Computed properties of Cu2SiSeTe2 (Cmc21)

The starting structure is a calculated one from the Alexandria database (agm004751293).

How was it computed?
VASP relaxed the cell in r2SCAN, with PBE PAW potentials (Si, Cu, Se, Te), a 500 eV cutoff, Gaussian smearing of 0.1 eV. That geometry also served for the hybrid HSE06 (VASP). A copy was also relaxed with PBEsol (VASP).

Computing times, on virtual CPUs of a shared Intel Xeon server
Method | k-points | One run
r2SCAN (VASP) | 5×5×5 | not given
PBEsol (VASP) | 5×5×5 | not given
SCAN (GPAW) | 5×5×5 | 14 min on 8 CPUs
HSE06 (VASP) | 3×3×3 | not given
M06-SX (VASP) | 3×3×3 | not given
One run is the wall time to compute the 12-atom cell from scratch, at fixed geometry with those k-points, plus any analysis of its bands, orbitals and charges, which differs between methods.

Spin-orbit coupling is left out of the properties listed below, though the crystal holds Te. Optical values are for the mean permittivity over polarisations, from direct transitions, broadened by 0.1 eV or more, and lack excitons, local fields and phonons. They have a k-mesh of their own (8×8×8), which can leave them a few per cent off. For HSE06 they come from the transitions of r2SCAN, all moved by the difference between the direct gaps, which can jump by a few tenths of an eV where that gap changes its k-point or its bands. The onset of absorption is not the band gap. In tests on known crystals, it was typically 23% too low in PBEsol and 8% too low in r2SCAN, but 9% too high with the hybrid HSE06.

What does the calculation predict?
Property | r2SCAN | HSE06 | PBEsol
Band gap (eV) | 0.49 | 1.02 | 0.27
Formation energy (eV/atom) | −0.165 | n/a | −0.097
Volume per atom (Å³) | 24.15 | n/a | 23.65
Onset of strong absorption (10 per μm), in eV | 1.16 | 1.63 | 1.03

In r2SCAN the gap is indirect; the valence edge is mainly Cu d and Te p. rMGGAC in the program VASP has no result, as it failed a test of convergence.

What is known of its stability?
At 0 K, the machine-learned potential PET-OMAD-S finds no imaginary vibration in a supercell of 24 atoms.

Where are the atoms?
The crystal is orthorhombic (Cmc21). Its primitive cell in extended XYZ format, in Å:
12
Lattice="6.1639 -3.5111 0 6.1639 3.5111 0 0 0 6.6952" pbc="T T T"
Si 6.164 1.084 3.372
Si 6.164 -1.084 0.025
Cu 8.086 2.288 6.695
Cu 4.242 -2.288 3.347
Cu 4.242 2.288 6.695
Cu 8.086 -2.288 3.347
Se 6.164 1.123 0.905
Se 6.164 -1.123 4.253
Te 8.2 2.297 4.151
Te 4.128 -2.297 0.803
Te 4.128 2.297 4.151
Te 8.2 -2.297 0.803